Relaxed structures: Bi6TeO12

The amount of Ge in Bi6TeO12 was varied, by putting it in place of one Bi atom in cells of 38 and 19 atoms. In each cell the atoms and the lattice relaxed.

Bi6TeO12 (R-3), relaxed in r2SCAN+D3(BJ)-ATM:
{"group": "R-3", "cell": {"a": 10.442, "c": 9.321}, "sites": [["Bi", "18f", 0.0462, 0.238, 0.6564], ["O", "18f", 0.0388, 0.2011, 0.3899], ["O", "18f", 0.0421, 0.1713, 0.8845], ["Te", "3a", 0, 0, 0]]}

Ge substituting for Bi in Bi6TeO12 (R-3), 8.33% Ge, spin-polarized, relaxed in HSE06 (doubtful: the cells may differ in a second way, such as a distortion that only some of them made, so their differences needn't come from the stated change):
38
Lattice="5.1141 -3.0359 6.3735 -5.3188 -3.2431 6.4378 -0.0832 -5.9533 -6.2505" pbc="T T T"
O -0.838 -4.141 -2.761
O -1.393 -7.523 -2.573
O 1.546 -6.259 -2.4
O 0.55 -8.002 -0.436
O -1.85 -5.755 -0.326
O 0.699 -4.518 -0.202
Bi 1.912 -6.388 -0.004
Bi -1.533 -7.942 0.081
Te -5.33 -9.056 0.275
Ge -0.944 -4.482 0.444
O -2.081 -3.163 0.554
O 3.322 -8.769 1.234
O 0.703 -1.364 1.197
O -4.317 -7.813 1.383
O 1.334 -6.625 2.149
O -1.254 -7.412 2.229
O -0.645 -4.703 2.199
Bi -1.016 -10.041 3.028
Bi 3.568 -4.745 3.03
Bi -3.1 -3.564 3.239
Te -0.138 -6.238 3.323
Bi 0.682 -2.135 3.253
Bi 2.77 -8.646 3.378
Bi -4.088 -7.416 3.507
O 1.074 -5.113 4.302
O 0.305 -7.8 4.363
O -1.618 -5.773 4.405
O 3.652 -3.96 5.055
O -3.65 -3.45 5.341
O -0.662 -10.331 5.654
Bi 1.962 -4.437 6.282
Bi 0.31 -8.559 6.411
Bi -2.466 -5.708 6.562
O -1.553 -7.738 6.857
O -1.051 -4.196 7.091
O -2.102 -5.897 8.884
O 1.016 -4.828 9.02
O 0.385 -7.968 9.165

Ge substituting for Bi in Bi6TeO12 (R-3), 8.33% Ge, spin-polarized, relaxed in PBEsol (doubtful: the cells may differ in a second way, such as a distortion that only some of them made, so their differences needn't come from the stated change):
38
Lattice="5.0185 -2.9995 6.417 -5.0908 -3.1515 6.4028 -0.0966 -5.9374 -6.3073" pbc="T T T"
O -0.823 -4.038 -2.812
O -1.409 -7.596 -2.51
O 1.635 -6.238 -2.462
O 0.632 -8.096 -0.527
O -1.766 -5.675 -0.439
O 0.766 -4.336 -0.297
Bi -1.544 -7.931 -0.053
Bi 2.032 -6.343 -0.085
Ge -0.881 -4.375 0.349
O 3.122 -8.692 1.213
O -4.064 -7.605 1.234
O 0.68 -1.446 1.177
O -0.558 -4.612 2.125
O -1.167 -7.361 2.196
O 1.49 -6.528 2.184
Bi -0.94 -9.837 3.02
Bi 3.461 -4.811 3.089
Bi -2.777 -3.46 3.077
Te -0.066 -6.151 3.302
Bi 0.774 -2.207 3.33
Bi 2.656 -8.546 3.426
Bi -3.782 -7.218 3.398
O -1.608 -5.676 4.33
O 1.08 -4.904 4.255
O 0.408 -7.681 4.378
O 3.712 -3.923 5.201
O -3.478 -3.435 5.261
O -0.663 -10.214 5.574
Te -0.184 -12.02 6.518
Bi 1.739 -4.257 6.458
Bi 0.492 -8.507 6.599
Bi -2.447 -5.614 6.611
O -1.507 -7.794 7.012
O 2.887 -6.163 7.046
O -0.933 -4.09 7.074
O -2.002 -5.768 8.894
O 1.164 -4.624 8.895
O 0.575 -7.953 8.952

Ge substituting for Bi in Bi6TeO12 (R-3), 8.33% Ge, spin-polarized, relaxed in r2SCAN (doubtful: the cells may differ in a second way, such as a distortion that only some of them made, so their differences needn't come from the stated change):
38
Lattice="5.0897 -3.0167 6.4023 -5.2015 -3.1846 6.4113 -0.0933 -5.9365 -6.2802" pbc="T T T"
O -0.802 -4.104 -2.852
O -1.402 -7.523 -2.583
O 1.591 -6.249 -2.456
O 0.571 -8.025 -0.455
O -1.783 -5.679 -0.363
O 0.752 -4.427 -0.23
Bi -1.547 -7.902 0.031
Bi 1.966 -6.362 -0.029
Ge -0.891 -4.399 0.414
O -2.08 -3.125 0.609
O 3.149 -8.734 1.245
O 0.724 -1.456 1.171
O -4.13 -7.682 1.271
O -1.21 -7.349 2.201
O 1.411 -6.548 2.159
O -0.591 -4.626 2.173
Bi -0.96 -9.921 3.024
Bi 3.563 -4.771 3.071
Bi -2.925 -3.503 3.139
Te -0.094 -6.165 3.322
Bi 0.723 -2.179 3.291
Bi 2.732 -8.577 3.413
Bi -3.897 -7.314 3.408
O 1.096 -5.003 4.287
O 0.312 -7.718 4.375
O -1.607 -5.68 4.364
O 3.759 -3.901 5.179
O -3.642 -3.487 5.266
O -0.589 -10.289 5.585
Bi 1.868 -4.325 6.419
Bi 0.423 -8.529 6.505
Te -0.178 -12.053 6.555
Bi -2.463 -5.657 6.598
O -1.517 -7.802 6.984
O -1.025 -4.111 7.091
O -2.024 -5.83 8.899
O 1.107 -4.73 8.902
O 0.521 -7.933 9.013

Ge substituting for Bi in Bi6TeO12 (R-3), 8.33% Ge, spin-polarized, relaxed in r2SCAN+D3(BJ)-ATM (doubtful: the cells may differ in a second way, such as a distortion that only some of them made, so their differences needn't come from the stated change):
38
Lattice="5.0415 -3.0184 6.3653 -5.2124 -3.2094 6.4119 -0.0841 -5.8998 -6.2316" pbc="T T T"
O -0.826 -4.049 -2.718
O -1.407 -7.544 -2.521
O 1.549 -6.221 -2.39
O 0.583 -8.033 -0.449
O -1.765 -5.688 -0.381
O 0.757 -4.4 -0.219
Bi -1.541 -7.914 0.038
Bi 1.972 -6.344 -0.035
Ge -0.894 -4.395 0.402
O -2.091 -3.137 0.587
O 0.689 -1.411 1.186
O 3.217 -8.681 1.258
O -4.218 -7.708 1.346
O -1.25 -7.341 2.223
O 1.377 -6.583 2.168
O -0.591 -4.633 2.162
Bi -0.992 -9.9 3.054
Bi 3.485 -4.765 3.059
Bi -2.937 -3.517 3.156
Te -0.12 -6.172 3.314
Bi 0.713 -2.202 3.273
Bi 2.694 -8.566 3.437
Bi -3.945 -7.298 3.481
O 1.073 -5.001 4.278
O 0.318 -7.709 4.386
O -1.616 -5.669 4.366
O 3.621 -3.906 5.101
O -3.58 -3.471 5.282
O -0.662 -10.251 5.615
Bi 1.816 -4.335 6.357
Bi 0.382 -8.51 6.504
Te -0.228 -12.029 6.595
Bi -2.478 -5.658 6.569
O -1.549 -7.755 6.88
O -1.002 -4.148 7.061
O -2.062 -5.835 8.869
O 0.433 -7.963 9.027
O 1.063 -4.729 8.952

Ge substituting for Bi in Bi6TeO12 (R-3), 16.7% Ge, spin-polarized, relaxed in HSE06 (doubtful: the cells may differ in a second way, such as a distortion that only some of them made, so their differences needn't come from the stated change):
19
Lattice="5.1586 3.1866 3.0208 -5.1527 3.0274 3.1593 -0.1383 -6.2006 3.078" pbc="T T T"
Bi 0.66 -2.096 3.148
Bi 1.394 1.748 3.125
Bi -2.218 0.496 3.172
O -0.712 1.96 3.406
O -1.296 -1.444 3.565
O 1.668 -0.311 3.687
O 0.934 -4.953 4.1
O 3.591 3.606 4.053
O -4.634 1.568 4.257
O 4.521 -1.477 4.933
O -1.102 5.063 5.119
O -3.742 -3.522 5.155
O 0.588 -1.882 5.712
O -1.737 0.397 5.661
O 0.981 1.459 5.742
Bi 2.107 -0.403 6.047
Te -5.29 -3.172 6.236
Bi -1.5 -1.807 6.161
Ge -0.696 1.716 6.279

Ge substituting for Bi in Bi6TeO12 (R-3), 16.7% Ge, spin-polarized, relaxed in PBEsol (doubtful: the cells may differ in a second way, such as a distortion that only some of them made, so their differences needn't come from the stated change):
19
Lattice="4.9992 3.1373 3.0638 -4.9866 3.0126 3.1603 -0.1008 -6.1095 3.0731" pbc="T T T"
Bi 0.728 -2.141 3.242
Bi 1.452 1.812 3.201
Bi -2.277 0.503 3.263
O -0.743 2.003 3.473
O -1.298 -1.503 3.655
O 1.852 -0.335 3.702
O 0.956 -4.8 4.084
O 3.387 3.571 4.093
O -4.453 1.564 4.286
O 4.391 -1.405 4.93
O -3.516 -3.457 5.171
O -1.129 4.989 5.172
O -1.745 0.427 5.639
O 0.668 -1.941 5.668
O 0.981 1.514 5.701
Bi 2.201 -0.386 6.034
Te 4.885 -2.962 6.134
Bi -1.502 -1.875 6.133
Ge -0.733 1.813 6.23

Ge substituting for Bi in Bi6TeO12 (R-3), 16.7% Ge, spin-polarized, relaxed in r2SCAN (doubtful: the cells may differ in a second way, such as a distortion that only some of them made, so their differences needn't come from the stated change):
19
Lattice="5.0904 3.1812 2.9903 -5.0935 2.9819 3.1852 -0.1776 -6.173 3.0993" pbc="T T T"
Te 5.084 3.177 2.991
Bi 1.409 1.77 3.147
Bi 0.653 -2.143 3.179
Bi -2.256 0.49 3.226
O -0.735 1.994 3.413
O -1.324 -1.5 3.576
O 1.65 -0.329 3.714
O 3.514 3.607 4.024
O 0.899 -4.924 4.123
O -4.58 1.504 4.286
O 4.413 -1.441 4.914
O -1.137 5.011 5.114
O -3.724 -3.552 5.207
O -1.743 0.409 5.632
O 0.568 -1.938 5.705
O 0.957 1.494 5.758
Bi 2.098 -0.416 6.031
Bi -1.552 -1.868 6.152
Ge -0.731 1.746 6.272

Ge substituting for Bi in Bi6TeO12 (R-3), 16.7% Ge, spin-polarized, relaxed in r2SCAN+D3(BJ)-ATM (doubtful: the cells may differ in a second way, such as a distortion that only some of them made, so their differences needn't come from the stated change):
19
Lattice="5.0631 3.1645 2.9627 -5.0642 2.9396 3.1808 -0.1996 -6.1419 3.1113" pbc="T T T"
Te 5.053 3.158 2.964
Bi 1.413 1.766 3.145
Bi 0.648 -2.164 3.177
Bi -2.262 0.474 3.235
O -0.735 1.986 3.417
O -1.332 -1.529 3.556
O 1.635 -0.342 3.709
O 3.491 3.591 3.996
O 0.877 -4.902 4.137
O -4.559 1.455 4.276
O 4.367 -1.423 4.902
O -1.145 4.958 5.083
O -3.726 -3.566 5.215
O -1.734 0.396 5.608
O 0.549 -1.96 5.682
O 0.949 1.5 5.756
Bi 2.084 -0.425 6.008
Bi -1.572 -1.894 6.135
Ge -0.744 1.745 6.255
